Relaxed structures: Y2ScGa2

In Y2ScGa2, one Ga atom in 12 was replaced by In, Sn or Hg. All runs used one cell of 30 atoms, in which the atoms and the lattice relaxed.

Y2ScGa2 (P4/mbm), relaxed in BEEF-vdW (VASP):
{"group": "P4/mbm", "cell": {"a": 7.499, "c": 4.264}, "sites": [["Ga", "4h", 0.124, 0.376, 0.5], ["Sc", "2b", 0, 0, 0.5], ["Y", "4g", 0.1755, 0.6755, 0]]}

Y2ScGa2 (P4/mbm), relaxed in HSE06 (our DFT code):
{"group": "P4/mbm", "cell": {"a": 7.523, "c": 4.239}, "sites": [["Ga", "4h", 0.1219, 0.3781, 0.5], ["Sc", "2b", 0, 0, 0.5], ["Y", "4g", 0.1763, 0.6763, 0]]}

In substituting for Ga in Y2ScGa2 (P4/mbm), 1 in 12, relaxed in r2SCAN (our DFT code):
{"group": "Amm2", "cell": {"a": 12.761, "b": 10.645, "c": 10.657}, "sites": [["Ga", "2a", 0, 0, 0.1286], ["Ga", "4c", 0.3327, 0, 0.8783], ["Ga", "4c", 0.3339, 0, 0.1221], ["Ga", "4d", 0, 0.1223, 0.5005], ["Ga", "8f", 0.3354, 0.122, 0.4993], ["In", "2a", 0, 0, 0.876], ["Sc", "4d", 0, 0.2449, 0.2477], ["Sc", "8f", 0.3347, 0.2499, 0.7503], ["Y", "2b", 0.5, 0, 0.3234], ["Y", "2b", 0.5, 0, 0.6767], ["Y", "4c", 0.1677, 0, 0.3249], ["Y", "4c", 0.1708, 0, 0.671], ["Y", "4e", 0.5, 0.1758, 0.9999], ["Y", "8f", 0.1694, 0.1792, 0.0021]]}

In substituting for Ga in Y2ScGa2 (P4/mbm), 1 in 12, relaxed in PBEsol (our DFT code):
{"group": "Amm2", "cell": {"a": 12.679, "b": 10.5, "c": 10.509}, "sites": [["Ga", "2a", 0, 0, 0.1293], ["Ga", "4c", 0.3327, 0, 0.8774], ["Ga", "4c", 0.3338, 0, 0.1232], ["Ga", "4d", 0, 0.1232, 0.5005], ["Ga", "8f", 0.3357, 0.123, 0.4993], ["In", "2a", 0, 0, 0.8749], ["Sc", "4d", 0, 0.2446, 0.2475], ["Sc", "8f", 0.335, 0.2498, 0.7503], ["Y", "2b", 0.5, 0, 0.3238], ["Y", "2b", 0.5, 0, 0.6762], ["Y", "4c", 0.168, 0, 0.3254], ["Y", "4c", 0.1711, 0, 0.6704], ["Y", "4e", 0.5, 0.1751, 0.9999], ["Y", "8f", 0.1694, 0.1787, 0.0022]]}

In substituting for Ga in Y2ScGa2 (P4/mbm), 1 in 12, relaxed in BEEF-vdW (VASP):
{"group": "Amm2", "cell": {"a": 12.829, "b": 10.655, "c": 10.663}, "sites": [["Ga", "2a", 0, 0, 0.1302], ["Ga", "4c", 0.3324, 0, 0.8764], ["Ga", "4c", 0.3337, 0, 0.1241], ["Ga", "4d", 0, 0.1242, 0.5005], ["Ga", "8f", 0.3359, 0.1239, 0.4993], ["In", "2a", 0, 0, 0.8741], ["Sc", "4d", 0, 0.2444, 0.2475], ["Sc", "8f", 0.3349, 0.2498, 0.7504], ["Y", "2b", 0.5, 0, 0.3239], ["Y", "2b", 0.5, 0, 0.6762], ["Y", "4c", 0.168, 0, 0.3257], ["Y", "4c", 0.1713, 0, 0.6697], ["Y", "4e", 0.5, 0.1748, 0.9998], ["Y", "8f", 0.1696, 0.1788, 0.0024]]}

In substituting for Ga in Y2ScGa2 (P4/mbm), 1 in 12, relaxed in HSE06 (our DFT code):
{"group": "Amm2", "cell": {"a": 12.759, "b": 10.679, "c": 10.693}, "sites": [["Ga", "2a", 0, 0, 0.1281], ["Ga", "4c", 0.3326, 0, 0.8784], ["Ga", "4c", 0.3339, 0, 0.1219], ["Ga", "4d", 0, 0.1222, 0.5004], ["Ga", "8f", 0.3353, 0.1219, 0.4992], ["In", "2a", 0, 0, 0.8763], ["Sc", "4d", 0, 0.2455, 0.2481], ["Sc", "8f", 0.3346, 0.2499, 0.7503], ["Y", "2b", 0.5, 0, 0.3234], ["Y", "2b", 0.5, 0, 0.6767], ["Y", "4c", 0.1674, 0, 0.3249], ["Y", "4c", 0.1706, 0, 0.671], ["Y", "4e", 0.5, 0.1758, 0.9998], ["Y", "8f", 0.1692, 0.1791, 0.0021]]}

Sn substituting for Ga in Y2ScGa2 (P4/mbm), 1 in 12, relaxed in r2SCAN (our DFT code):
{"group": "Amm2", "cell": {"a": 12.809, "b": 10.621, "c": 10.626}, "sites": [["Ga", "2a", 0, 0, 0.129], ["Ga", "4c", 0.3339, 0, 0.8782], ["Ga", "4c", 0.3339, 0, 0.122], ["Ga", "4d", 0, 0.1223, 0.5001], ["Ga", "8f", 0.3356, 0.1221, 0.4993], ["Sc", "4d", 0, 0.2451, 0.2478], ["Sc", "8f", 0.3353, 0.25, 0.7505], ["Sn", "2a", 0, 0, 0.875], ["Y", "2b", 0.5, 0, 0.3239], ["Y", "2b", 0.5, 0, 0.6765], ["Y", "4c", 0.1691, 0, 0.3245], ["Y", "4c", 0.1721, 0, 0.6718], ["Y", "4e", 0.5, 0.1757, 0.9999], ["Y", "8f", 0.1697, 0.1787, 0.0019]]}

Sn substituting for Ga in Y2ScGa2 (P4/mbm), 1 in 12, relaxed in PBEsol (our DFT code):
{"group": "Amm2", "cell": {"a": 12.693, "b": 10.49, "c": 10.491}, "sites": [["Ga", "2a", 0, 0, 0.1295], ["Ga", "4c", 0.3337, 0, 0.8774], ["Ga", "4c", 0.3338, 0, 0.1229], ["Ga", "4d", 0, 0.1231, 0.5003], ["Ga", "8f", 0.3357, 0.123, 0.4993], ["Sc", "4d", 0, 0.2447, 0.2478], ["Sc", "8f", 0.3351, 0.2499, 0.7505], ["Sn", "2a", 0, 0, 0.8737], ["Y", "2b", 0.5, 0, 0.3242], ["Y", "2b", 0.5, 0, 0.6761], ["Y", "4c", 0.1689, 0, 0.325], ["Y", "4c", 0.1719, 0, 0.6713], ["Y", "4e", 0.5, 0.1752, 0], ["Y", "8f", 0.1693, 0.1783, 0.002]]}

Sn substituting for Ga in Y2ScGa2 (P4/mbm), 1 in 12, relaxed in BEEF-vdW (VASP):
{"group": "Amm2", "cell": {"a": 12.85, "b": 10.637, "c": 10.639}, "sites": [["Ga", "2a", 0, 0, 0.1303], ["Ga", "4c", 0.3335, 0, 0.8764], ["Ga", "4c", 0.3337, 0, 0.1238], ["Ga", "4d", 0, 0.1241, 0.5001], ["Ga", "8f", 0.3359, 0.1239, 0.4994], ["Sc", "4d", 0, 0.2449, 0.2478], ["Sc", "8f", 0.3349, 0.2499, 0.7505], ["Sn", "2a", 0, 0, 0.8732], ["Y", "2b", 0.5, 0, 0.3243], ["Y", "2b", 0.5, 0, 0.676], ["Y", "4c", 0.1691, 0, 0.3252], ["Y", "4c", 0.172, 0, 0.6709], ["Y", "4e", 0.5, 0.1748, 0.9999], ["Y", "8f", 0.1694, 0.1782, 0.0021]]}

Sn substituting for Ga in Y2ScGa2 (P4/mbm), 1 in 12, relaxed in HSE06 (our DFT code):
{"group": "Amm2", "cell": {"a": 12.815, "b": 10.647, "c": 10.654}, "sites": [["Ga", "2a", 0, 0, 0.1289], ["Ga", "4c", 0.334, 0, 0.122], ["Ga", "4c", 0.3342, 0, 0.8783], ["Ga", "4d", 0, 0.1223, 0.4999], ["Ga", "8f", 0.3355, 0.122, 0.4993], ["Sc", "4d", 0, 0.246, 0.2479], ["Sc", "8f", 0.3349, 0.2499, 0.7504], ["Sn", "2a", 0, 0, 0.8752], ["Y", "2b", 0.5, 0, 0.3242], ["Y", "2b", 0.5, 0, 0.6764], ["Y", "4c", 0.169, 0, 0.3246], ["Y", "4c", 0.172, 0, 0.6719], ["Y", "4e", 0.5, 0.1756, 0.9998], ["Y", "8f", 0.1696, 0.1783, 0.0019]]}

Hg substituting for Ga in Y2ScGa2 (P4/mbm), 1 in 12, relaxed in r2SCAN (our DFT code):
{"group": "Amm2", "cell": {"a": 12.774, "b": 10.594, "c": 10.657}, "sites": [["Ga", "2a", 0, 0, 0.128], ["Ga", "4c", 0.3323, 0, 0.8783], ["Ga", "4c", 0.3341, 0, 0.1228], ["Ga", "4d", 0, 0.1233, 0.4986], ["Ga", "8f", 0.3345, 0.1223, 0.4996], ["Hg", "2a", 0, 0, 0.8746], ["Sc", "4d", 0, 0.247, 0.2465], ["Sc", "8f", 0.3347, 0.2491, 0.7509], ["Y", "2b", 0.5, 0, 0.3242], ["Y", "2b", 0.5, 0, 0.6766], ["Y", "4c", 0.1668, 0, 0.3246], ["Y", "4c", 0.1694, 0, 0.6706], ["Y", "4e", 0.5, 0.1761, 0.0002], ["Y", "8f", 0.1696, 0.1781, 0.0029]]}

Hg substituting for Ga in Y2ScGa2 (P4/mbm), 1 in 12, relaxed in PBEsol (our DFT code):
{"group": "Amm2", "cell": {"a": 12.724, "b": 10.436, "c": 10.492}, "sites": [["Ga", "2a", 0, 0, 0.129], ["Ga", "4c", 0.3327, 0, 0.8775], ["Ga", "4c", 0.3341, 0, 0.1239], ["Ga", "4d", 0, 0.1241, 0.4985], ["Ga", "8f", 0.335, 0.1233, 0.4995], ["Hg", "2a", 0, 0, 0.8737], ["Sc", "4d", 0, 0.2481, 0.2464], ["Sc", "8f", 0.3348, 0.2491, 0.7509], ["Y", "2b", 0.5, 0, 0.3244], ["Y", "2b", 0.5, 0, 0.6761], ["Y", "4c", 0.1675, 0, 0.3251], ["Y", "4c", 0.1706, 0, 0.6702], ["Y", "4e", 0.5, 0.1752, 0.0002], ["Y", "8f", 0.1701, 0.1774, 0.003]]}

Hg substituting for Ga in Y2ScGa2 (P4/mbm), 1 in 12, relaxed in BEEF-vdW (VASP):
{"group": "Amm2", "cell": {"a": 12.877, "b": 10.595, "c": 10.654}, "sites": [["Ga", "2a", 0, 0, 0.1308], ["Ga", "4c", 0.3321, 0, 0.8764], ["Ga", "4c", 0.3342, 0, 0.1248], ["Ga", "4d", 0, 0.1254, 0.499], ["Ga", "8f", 0.3355, 0.1243, 0.4994], ["Hg", "2a", 0, 0, 0.8719], ["Sc", "4d", 0, 0.2456, 0.2452], ["Sc", "8f", 0.3348, 0.2489, 0.7511], ["Y", "2b", 0.5, 0, 0.3247], ["Y", "2b", 0.5, 0, 0.6763], ["Y", "4c", 0.1678, 0, 0.3255], ["Y", "4c", 0.1715, 0, 0.6685], ["Y", "4e", 0.5, 0.1749, 0.0002], ["Y", "8f", 0.1708, 0.1781, 0.0038]]}

Hg substituting for Ga in Y2ScGa2 (P4/mbm), 1 in 12, relaxed in HSE06 (our DFT code):
{"group": "Amm2", "cell": {"a": 12.711, "b": 10.665, "c": 10.713}, "sites": [["Ga", "2a", 0, 0, 0.1272], ["Ga", "4c", 0.3315, 0, 0.8785], ["Ga", "4c", 0.3344, 0, 0.1226], ["Ga", "4d", 0, 0.1231, 0.4983], ["Ga", "8f", 0.334, 0.122, 0.4995], ["Hg", "2a", 0, 0, 0.8751], ["Sc", "4d", 0, 0.2469, 0.247], ["Sc", "8f", 0.3344, 0.249, 0.751], ["Y", "2b", 0.5, 0, 0.3247], ["Y", "2b", 0.5, 0, 0.677], ["Y", "4c", 0.1658, 0, 0.3244], ["Y", "4c", 0.1685, 0, 0.6703], ["Y", "4e", 0.5, 0.1762, 0.9999], ["Y", "8f", 0.1692, 0.1785, 0.003]]}
